Relaxed structures: InBP2

Biaxial strain was applied to InBP2 in the (001) plane. Positive strain is tensile. Indices refer to the conventional cell of the ordered crystal (P-4m2). The atoms and the rest of the lattice relaxed, so that the only stress is the imposed one.

InBP2 (P-4m2), +1.5% biaxial strain in the (001) plane, relaxed in r2SCAN (VASP):
{"group": "P-4m2", "cell": {"a": 3.647, "c": 10.943}, "sites": [["B", "2g", 0, 0.5, 0.5976], ["In", "2g", 0, 0.5, 0.1516], ["P", "1b", 0.5, 0.5, 0], ["P", "1c", 0.5, 0.5, 0.5], ["P", "2e", 0, 0, 0.3072]]}

InBP2 (P-4m2), +1.5% biaxial strain in the (001) plane, relaxed in PBEsol (GPAW):
{"group": "P-4m2", "cell": {"a": 3.626, "c": 10.866}, "sites": [["B", "2g", 0, 0.5, 0.5966], ["In", "2g", 0, 0.5, 0.1526], ["P", "1b", 0.5, 0.5, 0], ["P", "1c", 0.5, 0.5, 0.5], ["P", "2e", 0, 0, 0.3093]]}

InBP2 (P-4m2), +3% biaxial strain in the (001) plane, relaxed in r2SCAN (VASP):
{"group": "P-4m2", "cell": {"a": 3.701, "c": 10.832}, "sites": [["B", "2g", 0, 0.5, 0.5976], ["In", "2g", 0, 0.5, 0.1515], ["P", "1b", 0.5, 0.5, 0], ["P", "1c", 0.5, 0.5, 0.5], ["P", "2e", 0, 0, 0.3068]]}

InBP2 (P-4m2), +3% biaxial strain in the (001) plane, relaxed in PBEsol (GPAW):
{"group": "P-4m2", "cell": {"a": 3.679, "c": 10.741}, "sites": [["B", "2g", 0, 0.5, 0.5964], ["In", "2g", 0, 0.5, 0.1526], ["P", "1b", 0.5, 0.5, 0], ["P", "1c", 0.5, 0.5, 0.5], ["P", "2e", 0, 0, 0.3091]]}

InBP2 (P-4m2), +4.5% biaxial strain in the (001) plane, relaxed in r2SCAN (VASP):
{"group": "P-4m2", "cell": {"a": 3.755, "c": 10.717}, "sites": [["B", "2g", 0, 0.5, 0.5975], ["In", "2g", 0, 0.5, 0.1514], ["P", "1b", 0.5, 0.5, 0], ["P", "1c", 0.5, 0.5, 0.5], ["P", "2e", 0, 0, 0.3064]]}

InBP2 (P-4m2), +4.5% biaxial strain in the (001) plane, relaxed in PBEsol (GPAW):
{"group": "P-4m2", "cell": {"a": 3.733, "c": 10.612}, "sites": [["B", "2g", 0, 0.5, 0.5962], ["In", "2g", 0, 0.5, 0.1527], ["P", "1b", 0.5, 0.5, 0], ["P", "1c", 0.5, 0.5, 0.5], ["P", "2e", 0, 0, 0.3091]]}

InBP2 (P-4m2), +4.5% biaxial strain in the (001) plane, other dimensions held, relaxed in r2SCAN (VASP):
{"group": "P-4m2", "cell": {"a": 3.755, "c": 11.052}, "sites": [["B", "2g", 0, 0.5, 0.5981], ["In", "2g", 0, 0.5, 0.1509], ["P", "1b", 0.5, 0.5, 0], ["P", "1c", 0.5, 0.5, 0.5], ["P", "2e", 0, 0, 0.3055]]}

InBP2 (P-4m2), +4.5% biaxial strain in the (001) plane, other dimensions held, relaxed in PBEsol (GPAW):
{"group": "P-4m2", "cell": {"a": 3.733, "c": 10.987}, "sites": [["B", "2g", 0, 0.5, 0.5973], ["In", "2g", 0, 0.5, 0.1518], ["P", "1b", 0.5, 0.5, 0], ["P", "1c", 0.5, 0.5, 0.5], ["P", "2e", 0, 0, 0.3075]]}
